Relaxed structures: Ta6VFe

Films of Ta6VFe with (100) faces were cut to different thicknesses. Each has the bulk's composition, and bare surfaces. Indices refer to the conventional cell of the ordered crystal (I4/mmm). On the tetragonal axes of the simpler crystal in which V and Fe aren't told apart, (100) is of the type {110}. The in-plane lattice was held at the bulk's, and all atoms relaxed.

The (100) surface of Ta6VFe (I4/mmm), 4.5 Å film, relaxed in r2SCAN:
16
Lattice="12.9919 0 0 0 4.4949 0 0 0 15.237" pbc="T T F"
V 6.496 2.247 6.437
Ta 4.929 0 6.526
Ta 8.063 0 6.526
Ta 3.25 2.247 6.545
Ta 9.742 2.247 6.545
Ta 1.461 0 6.671
Ta 11.531 0 6.671
Fe 0 2.247 6.908
Fe 6.496 0 8.329
Ta 5.035 2.247 8.566
Ta 7.957 2.247 8.566
Ta 3.246 0 8.692
Ta 9.746 0 8.692
Ta 1.567 2.247 8.711
Ta 11.425 2.247 8.711
V 0 0 8.8

The (100) surface of Ta6VFe (I4/mmm), 4.5 Å film, relaxed in PBEsol:
16
Lattice="12.8383 0 0 0 4.4742 0 0 0 15.237" pbc="T T F"
Ta 4.86 0 6.533
Ta 7.978 0 6.533
Ta 3.205 2.237 6.543
V 6.419 2.237 6.467
Ta 9.634 2.237 6.543
Ta 1.453 0 6.663
Ta 11.385 0 6.663
Fe 0 2.237 6.896
Fe 6.419 0 8.341
Ta 4.966 2.237 8.574
Ta 7.872 2.237 8.574
Ta 3.214 0 8.694
Ta 9.624 0 8.694
Ta 1.559 2.237 8.704
Ta 11.28 2.237 8.704
V 0 0 8.77

The (100) surface of Ta6VFe (I4/mmm), 6.7 Å film, relaxed in r2SCAN:
24
Lattice="12.9919 0 0 0 4.4949 0 0 0 17.4741" pbc="T T F"
Ta 1.472 0 6.546
Ta 4.978 0 6.542
Ta 8.014 0 6.542
Ta 11.52 0 6.546
Ta 3.294 2.247 6.505
Ta 9.698 2.247 6.505
V 6.496 2.247 6.577
Fe 0 2.247 6.783
V 0 0 8.737
Ta 3.21 0 8.737
Fe 6.496 0 8.737
Ta 9.782 0 8.737
Ta 1.564 2.247 8.737
Ta 4.95 2.247 8.737
Ta 8.042 2.247 8.737
Ta 11.428 2.247 8.737
Fe 0 2.247 10.691
Ta 1.472 0 10.929
Ta 4.978 0 10.932
Ta 8.014 0 10.932
Ta 11.52 0 10.929
V 6.496 2.247 10.897
Ta 3.294 2.247 10.969
Ta 9.698 2.247 10.969

The (100) surface of Ta6VFe (I4/mmm), 6.7 Å film, relaxed in PBEsol:
24
Lattice="12.8383 0 0 0 4.4742 0 0 0 17.4741" pbc="T T F"
Ta 3.248 2.237 6.507
Ta 9.591 2.237 6.507
Ta 1.466 0 6.552
Ta 4.911 0 6.55
Ta 7.927 0 6.55
Ta 11.373 0 6.552
V 6.419 2.237 6.597
Fe 0 2.237 6.788
V 0 0 8.737
Ta 3.176 0 8.737
Fe 6.419 0 8.737
Ta 9.663 0 8.737
Ta 1.551 2.237 8.737
Ta 4.885 2.237 8.737
Ta 7.953 2.237 8.737
Ta 11.287 2.237 8.737
Fe 0 2.237 10.686
Ta 1.466 0 10.922
Ta 4.911 0 10.924
Ta 7.927 0 10.924
Ta 11.373 0 10.922
V 6.419 2.237 10.877
Ta 3.248 2.237 10.967
Ta 9.591 2.237 10.967

The (100) surface of Ta6VFe (I4/mmm), 8.9 Å film, relaxed in r2SCAN:
32
Lattice="12.9919 0 0 0 4.4949 0 0 0 19.7111" pbc="T T F"
V 6.496 2.247 6.543
Ta 1.454 0 6.581
Ta 4.975 0 6.568
Ta 8.017 0 6.568
Ta 11.538 0 6.581
Ta 3.263 2.247 6.553
Ta 9.729 2.247 6.553
Fe 0 2.247 6.831
Fe 6.496 0 8.638
Ta 3.2 0 8.709
Ta 9.792 0 8.709
Ta 1.535 2.247 8.743
Ta 4.965 2.247 8.7
Ta 8.027 2.247 8.7
Ta 11.457 2.247 8.743
V 0 0 8.764
V 6.496 2.247 10.947
Ta 1.531 0 11.011
Ta 4.961 0 10.968
Ta 8.031 0 10.968
Ta 11.461 0 11.011
Ta 3.296 2.247 11.002
Ta 9.696 2.247 11.002
Fe 0 2.247 11.073
Fe 6.496 0 12.88
Ta 1.521 2.247 13.143
Ta 5.042 2.247 13.13
Ta 7.95 2.247 13.13
Ta 11.471 2.247 13.143
V 0 0 13.168
Ta 3.233 0 13.158
Ta 9.759 0 13.158

The (100) surface of Ta6VFe (I4/mmm), 8.9 Å film, relaxed in PBEsol:
32
Lattice="12.8383 0 0 0 4.4742 0 0 0 19.7111" pbc="T T F"
Ta 3.223 2.237 6.548
Ta 9.615 2.237 6.548
Ta 1.452 0 6.591
Ta 4.909 0 6.571
Ta 7.93 0 6.571
Ta 11.386 0 6.591
V 6.419 2.237 6.57
Fe 0 2.237 6.837
Fe 6.419 0 8.638
Ta 3.168 0 8.718
Ta 9.67 0 8.718
Ta 1.526 2.237 8.746
Ta 4.898 2.237 8.706
Ta 7.941 2.237 8.706
Ta 11.312 2.237 8.746
V 0 0 8.763
V 6.419 2.237 10.948
Ta 1.521 0 11.006
Ta 4.893 0 10.965
Ta 7.945 0 10.965
Ta 11.317 0 11.006
Ta 3.251 2.237 10.993
Ta 9.587 2.237 10.993
Fe 0 2.237 11.073
Fe 6.419 0 12.874
V 0 0 13.141
Ta 1.51 2.237 13.14
Ta 4.967 2.237 13.12
Ta 7.871 2.237 13.12
Ta 11.328 2.237 13.14
Ta 3.196 0 13.163
Ta 9.642 0 13.163

The (100) surface of Ta6VFe (I4/mmm), 11.2 Å film, relaxed in r2SCAN:
40
Lattice="12.9919 0 0 0 4.4949 0 0 0 21.9482" pbc="T T F"
Ta 3.285 2.247 6.535
Ta 9.707 2.247 6.535
Ta 1.461 0 6.567
Ta 4.981 0 6.556
Ta 8.011 0 6.556
Ta 11.531 0 6.567
V 6.496 2.247 6.551
Fe 0 2.247 6.796
V 0 0 8.728
Ta 3.209 0 8.708
Fe 6.496 0 8.672
Ta 9.783 0 8.708
Ta 1.54 2.247 8.738
Ta 4.971 2.247 8.721
Ta 8.021 2.247 8.721
Ta 11.452 2.247 8.738
Ta 1.524 0 10.974
Ta 4.992 0 10.974
Ta 7.999 0 10.974
Ta 11.468 0 10.974
Fe 0 2.247 10.974
Ta 3.307 2.247 10.974
V 6.496 2.247 10.974
Ta 9.685 2.247 10.974
V 0 0 13.22
Ta 3.209 0 13.24
Ta 9.783 0 13.24
Ta 1.54 2.247 13.21
Ta 4.971 2.247 13.227
Ta 8.021 2.247 13.227
Ta 11.452 2.247 13.21
Fe 6.496 0 13.277
Fe 0 2.247 15.153
Ta 1.461 0 15.381
Ta 4.981 0 15.393
Ta 8.011 0 15.393
Ta 11.531 0 15.381
Ta 3.285 2.247 15.413
V 6.496 2.247 15.397
Ta 9.707 2.247 15.413

The (100) surface of Ta6VFe (I4/mmm), 11.2 Å film, relaxed in PBEsol:
40
Lattice="12.8383 0 0 0 4.4742 0 0 0 21.9482" pbc="T T F"
Ta 3.241 2.237 6.54
Ta 9.598 2.237 6.54
Ta 1.459 0 6.583
Ta 4.913 0 6.568
Ta 7.925 0 6.568
Ta 11.379 0 6.583
V 6.419 2.237 6.589
Fe 0 2.237 6.814
V 0 0 8.74
Ta 3.176 0 8.719
Fe 6.419 0 8.682
Ta 9.662 0 8.719
Ta 1.531 2.237 8.746
Ta 4.905 2.237 8.731
Ta 7.933 2.237 8.731
Ta 11.307 2.237 8.746
Ta 1.514 0 10.974
Ta 4.927 0 10.974
Ta 7.912 0 10.974
Ta 11.324 0 10.974
Fe 0 2.237 10.974
Ta 3.264 2.237 10.974
V 6.419 2.237 10.974
Ta 9.574 2.237 10.974
V 0 0 13.208
Ta 3.176 0 13.23
Ta 9.662 0 13.23
Ta 1.531 2.237 13.202
Ta 4.905 2.237 13.218
Ta 7.933 2.237 13.218
Ta 11.307 2.237 13.202
Fe 6.419 0 13.266
Fe 0 2.237 15.134
Ta 1.459 0 15.365
Ta 4.913 0 15.38
Ta 7.925 0 15.38
Ta 11.379 0 15.365
Ta 3.241 2.237 15.409
V 6.419 2.237 15.359
Ta 9.598 2.237 15.409
